Relaxed structures: CaSn2ZnO4

Biaxial strain was applied to CaSn2ZnO4 in the (001) plane. Positive strain is tensile. Indices refer to the conventional cell of the ordered crystal (I4mm). The atoms and the rest of the lattice relaxed, so that the only stress is the imposed one.

CaSn2ZnO4 (I4mm), -2% biaxial strain in the (001) plane, relaxed in PBE+D3(BJ) (VASP):
{"group": "I4mm", "cell": {"a": 5.447, "c": 9.356}, "sites": [["Ca", "2a", 0, 0, 0.3779], ["O", "8c", 0.2472, 0.2472, 0.7547], ["Sn", "4b", 0, 0.5, 0.1428], ["Zn", "2a", 0, 0, 0.8177]]}

CaSn2ZnO4 (I4mm), -1% biaxial strain in the (001) plane, relaxed in PBE+D3(BJ) (VASP):
{"group": "I4mm", "cell": {"a": 5.502, "c": 9.246}, "sites": [["Ca", "2a", 0, 0, 0.3768], ["O", "8c", 0.2465, 0.2465, 0.7554], ["Sn", "4b", 0, 0.5, 0.1431], ["Zn", "2a", 0, 0, 0.8155]]}

CaSn2ZnO4 (I4mm), +1% biaxial strain in the (001) plane, relaxed in PBE+D3(BJ) (VASP):
{"group": "I4mm", "cell": {"a": 5.613, "c": 8.984}, "sites": [["Ca", "2a", 0, 0, 0.3744], ["O", "8c", 0.2452, 0.2452, 0.7567], ["Sn", "4b", 0, 0.5, 0.1436], ["Zn", "2a", 0, 0, 0.8118]]}

CaSn2ZnO4 (I4mm), +2% biaxial strain in the (001) plane, relaxed in PBE+D3(BJ) (VASP):
{"group": "I4mm", "cell": {"a": 5.669, "c": 8.835}, "sites": [["Ca", "2a", 0, 0, 0.3731], ["O", "8c", 0.2445, 0.2445, 0.7573], ["Sn", "4b", 0, 0.5, 0.1437], ["Zn", "2a", 0, 0, 0.8101]]}

CaSn2ZnO4 (I4mm), +2% biaxial strain in the (001) plane, other dimensions held, relaxed in PBE+D3(BJ) (VASP):
{"group": "I4mm", "cell": {"a": 5.669, "c": 9.122}, "sites": [["Ca", "2a", 0, 0, 0.3699], ["O", "8c", 0.2447, 0.2447, 0.7574], ["Sn", "4b", 0, 0.5, 0.1466], ["Zn", "2a", 0, 0, 0.8073]]}
